Crystal record: CuNiS2 (P3m1)

The starting structure is that of CuS (P6_3/mmc), with 1/2 of the Cu replaced by Ni in one ordered arrangement.

The DFT code relaxed the cell in PBEsol, with the DFT code's soft PAW datasets, plane waves to 420 eV, Gaussian smearing of 0.1 eV. A copy was also relaxed with r2SCAN.

Computing times, on virtual CPUs of a shared Intel Xeon (Granite Rapids) server
Method | k-points | One run
PBEsol | 11×11×2 | 2 min on 1 CPU
r2SCAN | 11×11×2 | 61 s on 1 CPU
One run is the wall time to compute the 12-atom cell from scratch, at fixed geometry with those k-points, plus any analysis of its bands, orbitals and charges, which differs between methods.

The density of states is a broadened average over interpolated bands, and can be 20% or more from the value at the Fermi level itself. The properties listed below are for a state with no moment on Ni. The formation energy's elemental references include the S8 molecule.

Property | PBEsol | r2SCAN
Formation energy (eV/atom) | −0.278 | −0.296
Volume per atom (Å³) | 15.22 | 15.63
Density of states within 0.4 eV of E_F (states/eV per atom) | 0.52 | 0.50

It has no band gap in PBEsol, and the states at the Fermi level are mainly Ni d and S p. The machine-learned potential SevenNet-l3i5 has no result, as it relaxes the crystal to another structure.

The crystal is trigonal, P3m1 (No. 156), with a = 3.589 Å, c = 16.380 Å. Its sites are S 1a (0, 0, 0.5631), 1a (0, 0, 0.0705), 1a (0, 0, 0.4350), 1a (0, 0, 0.9390), 1b (1/3, 2/3, 0.2525), 1c (2/3, 1/3, 0.7459); Ni 1b (1/3, 2/3, 0.1159), 1b (1/3, 2/3, 0.7844), 1c (2/3, 1/3, 0.2077); Cu 1c (2/3, 1/3, 0.6089), 1b (1/3, 2/3, 0.3890), 1c (2/3, 1/3, 0.8881).